Relaxed structures: NbIn3N4

One point defect at a time was put into NbIn3N4: N vacancy (next to 6 In); Nb-on-In antisite. The perfect cell has 32 atoms. Its lattice was held, and the atoms relaxed.

A neutral N vacancy (next to 6 In) in NbIn3N4 (Pm-3m), 32-atom cell, relaxed in PBEsol (VASP):
{"group": "I-43m", "cell": {"a": 9.22}, "sites": [["In", "12d", 0, 0.25, 0.5], ["In", "12e", 0, 0, 0.2436], ["N", "6b", 0, 0, 0.5], ["N", "24g", 0.0414, 0.2622, 0.2622], ["Nb", "8c", 0.2463, 0.2463, 0.7537]]}

A neutral Nb-on-In antisite in NbIn3N4 (Pm-3m), 32-atom cell, relaxed in PBEsol (VASP):
{"group": "I4/mmm", "cell": {"a": 9.22, "c": 9.22}, "sites": [["In", "2b", 0, 0, 0.5], ["In", "4c", 0, 0.5, 0], ["In", "16n", 0, 0.2497, 0.2605], ["N", "4d", 0, 0.5, 0.25], ["N", "4e", 0, 0, 0.2448], ["N", "8f", 0.25, 0.25, 0.25], ["N", "8i", 0, 0.2401, 0], ["N", "8j", 0, 0.2537, 0.5], ["Nb", "2a", 0, 0, 0], ["Nb", "8h", 0.2262, 0.2262, 0]]}
